Computed properties of In2Bi2Se5 (P-3m1)

The starting structure is a calculated one from the Alexandria database (agm002185556).

How was it computed?
We optimised the atoms and lattice with plane-wave r2SCAN+rVV10 in VASP, keeping the symmetry. For comparison we relaxed it with rev-vdW-DF2 (VASP).

Computing times, on virtual CPUs of a shared Intel Xeon server
Method | k-points | One run
r2SCAN+rVV10 (VASP) | 9×9×2 | 2.9 min on 8 CPUs
rev-vdW-DF2 (VASP) | 9×9×2 | 2.4 min on 4 CPUs
r2SCAN (VASP) | 9×9×2 | 11 min on 1 CPU
TASK (VASP) | 9×9×2 | 30 min on 1 CPU
HSE06 (VASP) | 8×8×2 | 9.7 min on 16 CPUs
sX-LDA (VASP) | 5×5×1 | 6.1 min on 12 CPUs
One run is the wall time to compute the 9-atom cell from scratch, at fixed geometry with those k-points, plus any analysis of its bands, orbitals and charges, which differs between methods. HSE06 (VASP) takes its exact exchange from every second k-point along each axis.

Where are the atoms?
The crystal is trigonal (P-3m1). Its primitive cell in POSCAR format:
In2Bi2Se5
1.0
4.1675 0 0
-2.0837 3.6091 0
0 0 16.286
Se In Bi
5 2 2
Direct
0 0 0
0.3333 0.6667 0.416
0.6667 0.3333 0.584
0.3333 0.6667 0.7992
0.6667 0.3333 0.2008
0.3333 0.6667 0.1008
0.6667 0.3333 0.8992
0 0 0.3224
0 0 0.6776

In has 6 Se at 2.91 Å; Bi has 6 Se at 2.85 to 3.12 Å.

What does the calculation predict?
Method | Formation energy (eV/atom) | Volume per atom (Å³)
r2SCAN+rVV10 | −0.481 | 27.22
rev-vdW-DF2 | −0.413 | 27.40

It has no band gap in r2SCAN+rVV10. It has none in HSE06 either.